Crystal record: PdPtB (Pmn21)

This crystal was modelled from Pd2B (Pnnm) by making a 1 + 1 superlattice of Pd and Pt (100) planes.

Method
Our DFT code relaxed the cell in r2SCAN, with our DFT code's soft PAW datasets, plane waves to 500 eV, Gaussian smearing of 0.1 eV. A copy was also relaxed with the hybrid HSE06 (our DFT code), PBEsol (our DFT code) and the machine-learned potential MACE-MPA-0.

Computing times, on virtual CPUs of a shared AMD EPYC server
Method | k-points | One run
r2SCAN (our DFT code) | 11×8×7 | 85 s on 1 CPU
r2SCAN (VASP) | 11×8×7 | not given
PBEsol (our DFT code) | 11×8×7 | 53 s on 1 CPU
MS2 (GPAW) | 11×8×7 | not given
mBEEF (VASP) | 11×8×7 | not given
N12-SX (VASP) | 10×8×6 | not given
HSE06 (our DFT code) | 10×8×7 | 89 s on 6 CPUs
MACE-MPA-0 | n/a | under 1 s on 1 CPU
One run is the wall time to compute the 6-atom cell from scratch, at fixed geometry with those k-points, plus any analysis of its bands, orbitals and charges, which differs between methods. N12-SX (VASP) takes its exact exchange from every second k-point along each axis.

HSE06 tends to make a metal's bands too wide and its moments too large, so a GGA is often nearer to measurement. The density of states is a broadened average over interpolated bands, and can be 20% or more from the value at the Fermi level itself.

Properties
Formation energy (eV/atom): r2SCAN gives −0.309, HSE06 gives −0.406, PBEsol gives −0.291, MACE-MPA-0 gives −0.283
Volume per atom (Å³): r2SCAN gives 12.94, HSE06 gives 12.79, PBEsol gives 12.67, MACE-MPA-0 gives 13.27
Bulk modulus (GPa): r2SCAN gives 204, HSE06 gives 209, PBEsol gives 221, MACE-MPA-0 gives 201
Density of states within 0.4 eV of E_F (states/eV per atom): r2SCAN gives 0.25, HSE06 gives 0.21, PBEsol gives 0.27
Shear modulus (GPa): r2SCAN gives 50, HSE06 gives 55, PBEsol gives 47, MACE-MPA-0 gives 39
Debye temperature from elasticity (K): r2SCAN gives 276, HSE06 gives 289, PBEsol gives 270, MACE-MPA-0 gives 247

It has no band gap in r2SCAN. It has none in N12-SX or HSE06 either.

Stability
At 0 K, PBEsol finds no imaginary vibration at the zone centre.

Structure
{"space_group": "Pmn21 (No. 31)", "abc_angstrom": [3.217, 4.452, 5.423], "angles": [90, 90, 90], "sites": [["B", "2a", 0, 0.7677, 0.0001], ["Pt", "2a", 0, 0.0049, 0.6611], ["Pd", "2a", 0, 0.4969, 0.3388]]}